Triclinic In2IBr from first principles

This crystal was derived from Ga2IBr (P-1) by replacing Ga by In.

We optimised the atoms and lattice with plane-wave rVV10 in the DFT code, keeping the symmetry. For comparison we relaxed it with the hybrid HSE06+D3(BJ) and the machine-learned potential PET-OMat-S+D3(BJ).

Computing times, on virtual CPUs of a shared AMD EPYC server
Method | k-points | One run
rVV10 | 6×5×2 | 51 s on 1 CPU
r2SCAN+D3(BJ) | 6×5×2 | 37 s on 1 CPU
HSE06+D3(BJ) | 5×4×2 | 75 s on 2 CPUs
PET-OMat-S+D3(BJ) | n/a | under 1 s on 1 CPU
One run is the wall time to compute the 8-atom cell from scratch, at fixed geometry with those k-points, plus any analysis of its bands, orbitals and charges, which differs between methods. Semilocal runs correct the energies, forces and stresses of HSE06+D3(BJ) for a coarse k-mesh, and a single run's time leaves them out.

The cell's proportions changed by 56% as it relaxed. The relaxed crystal lies within 0.1 Å of the higher symmetry C2/m. In a test of crystals so near a higher symmetry, about one in twenty had stopped over 1 meV per atom short of its minimum. Spin-orbit coupling is left out of the properties listed below, though the crystal holds I. The formation energy's elemental references include the Br2 molecule and the I2 molecule. HSE06+D3(BJ): In tests on layered crystals, this functional made a layer's own lattice about 1% too small, and put the layers about 3% too close. The HSE06+D3(BJ) k-mesh is coarse, which can put its gap about 0.1 eV off. The geometry comes from the rVV10 functional, which tends to make lattice constants too large, by up to about 3%. A review of the runs doubts the band gap and volume per atom from r2SCAN+D3(BJ) and HSE06+D3(BJ), as this method may have relaxed the cell to another structure than the given one.

The crystal is triclinic (P-1). Its primitive cell in POSCAR format:
In2IBr
1.0
5.6023 0.0013 0.0219
2.8017 5.5469 0.0243
2.7636 1.1414 10.4868
In Br I
4 2 2
Direct
0.2089 0.0941 0.488
0.7911 0.9059 0.512
0.276 0.4226 0.0254
0.724 0.5774 0.9746
0.0688 0.534 0.326
0.9312 0.466 0.674
0.4327 0.9446 0.1875
0.5673 0.0554 0.8125

Property | Method and value
Band gap (eV) | rVV10 gives 0.00, HSE06+D3(BJ) gives 0.23
Formation energy (eV/atom) | rVV10 gives −0.677, HSE06+D3(BJ) gives −0.670, PET-OMat-S+D3(BJ) gives −0.646
Volume per atom (Å³) | rVV10 gives 40.68, HSE06+D3(BJ) gives 37.38, PET-OMat-S+D3(BJ) gives 39.15
Bulk modulus (GPa) | rVV10 gives 13, PET-OMat-S+D3(BJ) gives 14

It has no band gap in rVV10.

At 0 K, rVV10 finds no imaginary vibration at the zone centre, though PET-OMat-S+D3(BJ) finds a vibration that is very soft or unstable.